Relaxed structures from a DFT study of C on Al's site in AlF3 (R-3c)

They can include metastable forms and reference structures, such as a clean host or a free molecule. Learned potentials proposed many of the starting structures, and made any amorphous part.

A periodic cell (Al15CF48, charge -2, net moment 1 μB), relaxed in HSE06:
64
Lattice="-4.884 -8.4593 0 -9.768 0 0 -4.884 -2.8198 -8.323" pbc="T T T"
F -17.809 -10.089 -7.481
C -9.279 -10.069 -7.419
F -14.28 -9.888 -7.28
F -16.099 -8.116 -7.295
F -11.264 -8.12 -7.289
F -8.79 -7.469 -7.311
F -13.675 -7.409 -7.285
F -11.756 -5.726 -7.253
F -6.979 -5.685 -7.29
F -8.817 -3.944 -7.294
F -11.145 -3.261 -7.277
F -13.639 -4.031 -7.154
F -6.502 -3.027 -7.164
Al -14.68 -8.472 -6.261
Al -12.252 -4.287 -6.256
Al -7.312 -4.189 -6.29
Al -9.875 -8.459 -6.223
F -10.846 -9.579 -5.235
F -15.725 -9.505 -5.234
F -13.271 -8.847 -5.231
F -8.421 -8.839 -5.181
F -15.074 -7.069 -5.231
F -10.195 -7.044 -5.203
F -8.355 -5.295 -5.216
F -10.8 -4.601 -5.186
F -5.891 -4.602 -5.233
F -12.628 -2.83 -5.193
F -13.177 -5.358 -5.113
F -7.843 -2.883 -5.091
Al -4.907 -5.655 -4.181
Al -7.382 -1.441 -4.16
Al -9.752 -5.614 -4.13
Al -2.459 -1.429 -4.147
F -11.713 -8.429 -3.308
F -13.66 -6.704 -3.158
F -6.392 -5.96 -3.244
F -11.213 -2.553 -3.23
F -6.949 -8.471 -3.142
F -8.749 -6.706 -3.12
F -11.19 -6.007 -3.116
F -9.366 -4.206 -3.097
F -4.516 -4.238 -3.126
F -6.334 -2.47 -3.115
F -3.887 -1.79 -3.117
F -8.783 -1.732 -3.114
Al -12.228 -7.135 -2.121
Al -4.917 -2.841 -2.09
Al -7.264 -7.038 -2.042
Al -9.836 -2.742 -2.025
F -13.074 -8.303 -1.288
F -10.737 -7.405 -1.065
F -5.866 -7.087 -1.121
F -12.635 -5.668 -1.075
F -7.855 -5.579 -1.08
F -10.808 -3.99 -1.078
F -5.939 -3.888 -1.054
F -3.499 -3.21 -1.054
F -10.476 -1.514 -1.113
F -5.292 -1.425 -1.074
F -8.336 -8.105 -1.036
F -8.374 -3.132 -1.018
Al -12.219 -4.247 -0.036
Al -7.383 -4.225 -0.026
Al -4.875 -0.025 -0.017

A periodic cell (Al15CF48, charge +1), relaxed in HSE06:
64
Lattice="-4.884 -8.4593 0 -9.768 0 0 -4.884 -2.8198 -8.323" pbc="T T T"
C -5.05 -3.194 -7.858
F -9.352 -10.511 -7.691
F -14.271 -9.872 -7.26
F -16.052 -8.053 -7.304
F -11.187 -8.091 -7.324
F -8.774 -7.532 -7.309
F -13.623 -7.378 -7.271
F -6.988 -5.625 -7.293
F -11.218 -3.203 -7.292
F -6.259 -3.094 -7.254
F -11.845 -5.602 -7.245
F -14.096 -4.117 -7.234
F -8.739 -3.862 -7.227
Al -14.649 -8.445 -6.251
Al -9.862 -8.327 -6.184
Al -7.443 -4.362 -6.12
Al -12.026 -4.25 -6.116
F -10.787 -9.605 -5.393
F -8.434 -8.878 -5.282
F -5.908 -4.588 -5.259
F -15.706 -9.476 -5.219
F -13.227 -8.853 -5.235
F -15.016 -7.03 -5.22
F -10.299 -7.005 -5.173
F -8.365 -5.465 -5.154
F -13.192 -5.217 -5.185
F -7.736 -2.884 -5.169
F -12.58 -2.817 -5.227
F -10.646 -4.533 -5.115
Al -12.188 -9.849 -4.191
Al -7.323 -9.816 -4.157
Al -9.768 -5.711 -4.054
Al -4.89 -5.654 -4.13
F -11.651 -8.387 -3.347
F -6.428 -5.918 -3.27
F -6.279 -2.417 -3.162
F -6.943 -8.418 -3.138
F -8.806 -6.8 -3.076
F -13.618 -6.694 -3.128
F -11.214 -5.918 -3.085
F -9.237 -4.29 -3.108
F -4.514 -4.224 -3.123
F -11.119 -2.384 -3.08
F -3.829 -1.787 -3.135
F -8.729 -1.746 -3.111
Al -9.686 -2.903 -2.188
Al -12.176 -7.129 -2.09
Al -7.3 -6.967 -2.055
Al -4.891 -2.807 -2.087
F -12.87 -8.368 -1.206
F -10.639 -7.339 -1.103
F -5.924 -6.979 -1.109
F -7.907 -5.491 -1.119
F -5.975 -3.801 -1.055
F -8.247 -8.087 -0.962
F -12.56 -5.682 -1.032
F -10.781 -3.707 -1.042
F -3.492 -3.22 -1.036
F -8.42 -3.011 -0.972
F -5.229 -1.388 -1.047
F -10.16 -0.794 -0.738
Al -9.744 -8.427 -0.029
Al -12.217 -4.26 -0.037
Al -7.367 -4.2 -0.028

A periodic cell (Al15CF48, charge -2, net moment 1 μB), relaxed in DD-RSH-CAM:
64
Lattice="-4.884 -8.4593 0 -9.768 0 0 -4.884 -2.8198 -8.323" pbc="T T T"
F -17.781 -10.105 -7.494
C -9.227 -10.056 -7.406
F -14.414 -9.889 -7.282
F -11.172 -8.053 -7.32
F -16.049 -8.012 -7.288
F -13.604 -7.523 -7.281
F -8.73 -7.534 -7.291
F -7.084 -5.664 -7.311
F -8.784 -3.838 -7.269
F -11.131 -3.348 -7.31
F -11.865 -5.737 -7.24
F -13.613 -3.961 -7.109
F -6.452 -3.101 -7.112
Al -14.683 -8.477 -6.26
Al -7.324 -4.196 -6.272
Al -9.859 -8.444 -6.212
Al -12.249 -4.284 -6.246
F -10.902 -9.492 -5.266
F -15.786 -9.395 -5.228
F -13.333 -8.953 -5.229
F -8.477 -8.919 -5.152
F -14.95 -7.069 -5.237
F -10.114 -7.044 -5.194
F -8.402 -5.233 -5.216
F -10.834 -4.677 -5.201
F -5.949 -4.708 -5.239
F -12.518 -2.82 -5.202
F -13.221 -5.258 -5.092
F -7.743 -2.896 -5.063
Al -4.91 -5.656 -4.181
Al -7.377 -1.439 -4.165
Al -9.759 -5.61 -4.134
Al -2.458 -1.431 -4.145
F -11.813 -8.413 -3.331
F -6.352 -6.073 -3.265
F -13.616 -6.605 -3.151
F -11.147 -2.461 -3.243
F -7.067 -8.483 -3.127
F -8.722 -6.631 -3.122
F -11.15 -6.065 -3.122
F -9.449 -4.209 -3.104
F -4.649 -4.241 -3.124
F -6.266 -2.354 -3.117
F -3.827 -1.898 -3.116
F -8.71 -1.818 -3.093
Al -12.23 -7.117 -2.135
Al -7.29 -7.041 -2.054
Al -4.916 -2.842 -2.09
Al -9.826 -2.757 -2.038
F -13.129 -8.214 -1.325
F -10.788 -7.502 -1.088
F -5.936 -7.168 -1.142
F -12.547 -5.677 -1.055
F -7.763 -5.569 -1.096
F -10.868 -3.909 -1.088
F -6 -3.784 -1.056
F -3.557 -3.314 -1.06
F -10.379 -1.521 -1.139
F -5.176 -1.43 -1.068
F -8.39 -8.018 -1.02
F -8.435 -3.219 -0.998
Al -12.223 -4.244 -0.036
Al -7.38 -4.234 -0.026
Al -4.888 -0.024 -0.016

A periodic cell (Al15CF48, charge -3, atomic moments summing to 1.2 μB), relaxed in r2SCAN:
64
Lattice="-4.884 -8.4593 0 -9.768 0 0 -4.884 -2.8198 -8.323" pbc="T T T"
F -17.548 -9.997 -7.381
C -9.156 -9.958 -7.34
F -14.293 -9.895 -7.28
F -11.281 -8.138 -7.291
F -16.062 -8.033 -7.287
F -13.669 -7.405 -7.279
F -8.767 -7.297 -7.264
F -11.725 -5.754 -7.253
F -6.917 -5.628 -7.318
F -8.814 -3.965 -7.312
F -11.126 -3.341 -7.285
F -13.664 -4.21 -7.205
F -6.568 -2.968 -7.195
Al -14.684 -8.468 -6.264
Al -9.816 -8.514 -6.287
Al -12.277 -4.294 -6.276
Al -7.306 -4.171 -6.304
F -15.718 -9.515 -5.242
F -10.855 -9.547 -5.195
F -13.282 -8.839 -5.224
F -15.08 -7.068 -5.215
F -10.203 -7.07 -5.222
F -8.352 -5.299 -5.227
F -10.814 -4.605 -5.188
F -5.881 -4.577 -5.237
F -12.657 -2.863 -5.195
F -8.385 -8.746 -5.104
F -13.166 -5.381 -5.086
F -7.847 -2.883 -5.084
Al -4.91 -5.656 -4.175
Al -9.783 -5.646 -4.16
Al -7.375 -1.425 -4.158
Al -2.479 -1.434 -4.183
F -11.75 -8.42 -3.271
F -6.429 -5.952 -3.276
F -11.217 -2.563 -3.258
F -6.927 -8.495 -3.135
F -13.704 -6.723 -3.118
F -8.771 -6.727 -3.134
F -11.213 -6.019 -3.107
F -9.37 -4.231 -3.114
F -4.52 -4.244 -3.121
F -6.349 -2.482 -3.106
F -3.901 -1.788 -3.128
F -8.793 -1.741 -3.118
Al -12.272 -7.128 -2.053
Al -7.294 -7.055 -2.066
Al -4.916 -2.84 -2.092
Al -9.844 -2.767 -2.042
F -13.058 -8.361 -1.239
F -5.892 -7.098 -1.171
F -8.364 -8.124 -1.056
F -10.747 -7.395 -1.05
F -12.658 -5.629 -1.077
F -7.877 -5.591 -1.09
F -10.812 -3.998 -1.091
F -5.932 -3.903 -1.064
F -3.486 -3.176 -1.071
F -10.507 -1.53 -1.137
F -5.314 -1.423 -1.093
F -8.369 -3.155 -1.038
Al -7.372 -4.246 -0.019
Al -2.464 -4.224 -0.02
Al -4.893 -0.037 -0.015

A periodic cell (Al15CF48, charge +1), relaxed in DD-RSH-CAM:
64
Lattice="-4.884 -8.4593 0 -9.768 0 0 -4.884 -2.8198 -8.323" pbc="T T T"
C -5.037 -3.197 -7.83
F -9.425 -10.497 -7.692
F -11.095 -7.994 -7.352
F -14.426 -9.875 -7.264
F -15.982 -7.922 -7.307
F -8.692 -7.643 -7.287
F -13.541 -7.51 -7.276
F -7.121 -5.622 -7.29
F -11.179 -3.312 -7.315
F -11.952 -5.618 -7.223
F -14.042 -4.039 -7.194
F -8.695 -3.759 -7.197
F -6.226 -3.174 -7.248
Al -14.65 -8.444 -6.257
Al -9.842 -8.332 -6.184
Al -7.447 -4.353 -6.116
Al -12.03 -4.265 -6.117
F -10.864 -9.513 -5.42
F -8.502 -8.982 -5.257
F -5.937 -4.69 -5.293
F -15.785 -9.344 -5.227
F -13.309 -8.988 -5.234
F -14.869 -7.026 -5.228
F -10.176 -7.022 -5.162
F -13.223 -5.122 -5.157
F -12.449 -2.807 -5.243
F -8.395 -5.363 -5.121
F -10.691 -4.628 -5.132
F -7.626 -2.901 -5.142
Al -12.19 -9.853 -4.194
Al -7.325 -9.823 -4.159
Al -9.768 -5.705 -4.055
Al -4.885 -5.65 -4.139
F -11.78 -8.371 -3.371
F -6.381 -6.029 -3.298
F -6.199 -2.29 -3.167
F -7.073 -8.433 -3.135
F -8.777 -6.709 -3.067
F -13.582 -6.585 -3.111
F -11.179 -5.996 -3.11
F -9.361 -4.286 -3.093
F -4.656 -4.224 -3.126
F -11.038 -2.288 -3.117
F -3.747 -1.919 -3.128
F -8.65 -1.841 -3.078
Al -9.703 -2.899 -2.177
Al -12.172 -7.106 -2.108
Al -7.316 -6.973 -2.073
Al -4.888 -2.807 -2.091
F -12.942 -8.263 -1.219
F -10.682 -7.451 -1.136
F -5.961 -7.093 -1.146
F -7.785 -5.468 -1.149
F -6.04 -3.676 -1.056
F -10.86 -3.585 -1.052
F -12.43 -5.669 -1.029
F -3.571 -3.343 -1.028
F -5.093 -1.396 -1.041
F -8.297 -7.986 -0.945
F -8.491 -3.09 -0.947
F -10.104 -0.822 -0.682
Al -9.742 -8.427 -0.032
Al -12.215 -4.253 -0.036
Al -7.363 -4.195 -0.03
